Relaxed structures: SnPbSi6

Films of SnPbSi6 with (11-20) faces were cut to different thicknesses. Each has the bulk's composition, and bare surfaces. Indices refer to the conventional cell of the ordered crystal (R3m). On the cubic axes of the simpler crystal in which Si and Sn aren't told apart, (11-20) is of the type {110}. The in-plane lattice was held at the bulk's, and all atoms relaxed.

The (11-20) surface of SnPbSi6 (R3m), 4.1 Å film, relaxed in PBE (Quantum ESPRESSO):
8
Lattice="5.7939 -0.0006 0 -0.0856 8.1627 0 0 0 16.9137" pbc="T T F"
Si 3.229 2.111 7.195
Si 3.902 8.056 7.188
Si 1.209 2.078 8.457
Pb 4.898 4.029 8.457
Sn 2.247 6.298 8.457
Si 0.132 8.071 8.457
Si 3.229 2.111 9.719
Si 3.902 8.056 9.726

The (11-20) surface of SnPbSi6 (R3m), 8.2 Å film, relaxed in PBE (Quantum ESPRESSO):
16
Lattice="5.7939 -0.0006 0 -0.0856 8.1627 0 0 0 21.0245" pbc="T T F"
Si 2.993 2.477 6.762
Si 3.625 0.336 7.355
Pb 5.608 3.497 7.732
Sn 1.686 6.544 8.017
Si 1.826 1.493 8.742
Si 5.603 0.118 8.753
Si 4.367 3.984 10.224
Si 3.004 6.035 10.292
Si 3.046 1.954 10.732
Si 4.324 8.065 10.8
Si 5.561 4.199 12.271
Si 1.783 5.575 12.283
Sn 1.729 2.463 13.007
Pb 5.565 7.578 13.293
Si 3.582 4.417 13.669
Si 2.95 6.559 14.263

The (11-20) surface of SnPbSi6 (R3m), 12.3 Å film, relaxed in PBE (Quantum ESPRESSO):
24
Lattice="5.7939 -0.0006 0 -0.0856 8.1627 0 0 0 25.1352" pbc="T T F"
Si 3.139 2.101 6.766
Si 3.849 0.055 7.631
Pb 5.294 3.796 8.028
Sn 1.804 6.161 8.173
Si 1.51 1.988 8.523
Si 0.085 8.143 8.635
Si 4.091 8.151 10.332
Si 2.986 2.108 10.391
Si 4.312 4.163 10.594
Si 2.845 6.052 10.617
Sn 1.618 2.288 12.568
Si 5.684 4.202 12.568
Si 1.444 6.029 12.568
Pb 5.631 8.153 12.568
Si 4.312 4.163 14.541
Si 2.845 6.052 14.518
Si 2.986 2.108 14.744
Si 4.091 8.151 14.803
Si 0.085 8.143 16.501
Si 1.51 1.988 16.613
Sn 1.804 6.161 16.962
Pb 5.294 3.796 17.107
Si 3.849 0.055 17.504
Si 3.139 2.101 18.369
